Monoclinic YPdAuZn5 from first principles

This crystal was derived from YAu2Zn5 (Immm) by replacing 50% of the Au by Pd in an ordered pattern.

How was it computed?
Structure relaxed by PBEsol in the program GPAW. Relaxed separately: the machine-learned potential PET-MAD-S 1.6.

Computing times, on virtual CPUs of a shared Intel Xeon server
Method | k-points | One run
PBEsol (GPAW) | 5×5×5 | 8.6 min on 8 CPUs
r2SCAN (VASP) | 5×5×5 | not given
PET-MAD-S 1.6 | n/a | under 1 s on 1 CPU
One run is the wall time to compute the 16-atom cell from scratch, at fixed geometry with those k-points, plus any analysis of its bands, orbitals and charges, which differs between methods.

The density of states is a broadened average over interpolated bands, and can be 20% or more from the value at the Fermi level itself.

Where are the atoms?
The crystal is monoclinic (C2/m). Its primitive cell in extended XYZ format, in Å:
16
Lattice="1.7468 -3.8448 5.0048 1.7468 3.8448 5.0048 -6.9998 0 0.0047" pbc="T T T"
Zn -1.753 0 5.007
Zn 1.747 0 5.005
Zn -0.044 -1.497 3.664
Zn -3.471 -1.565 3.665
Zn -3.463 1.497 6.351
Zn -0.035 1.565 6.349
Zn -3.471 1.565 3.665
Zn -0.044 1.497 3.664
Zn -0.035 -1.565 6.349
Zn -3.463 -1.497 6.351
Y 0 0 0
Y -3.5 0 0.002
Pd -1.786 0 2.433
Pd -1.72 0 7.581
Au -5.234 0 2.407
Au 1.728 0 7.608

What does the calculation predict?
Property | Method and value
Formation energy (eV/atom) | PBEsol gives −0.385, PET-MAD-S 1.6 gives −0.417
Volume per atom (Å³) | PBEsol gives 16.84, PET-MAD-S 1.6 gives 17.31
Bulk modulus (GPa) | PET-MAD-S 1.6 gives 85
Density of states within 0.4 eV of E_F (states/eV per atom) | PBEsol gives 0.37

It has no band gap in PBEsol.

What is known of its stability?
At 0 K, PET-MAD-S 1.6 finds it unstable, with imaginary vibration at the zone centre (down to 38i cm⁻¹).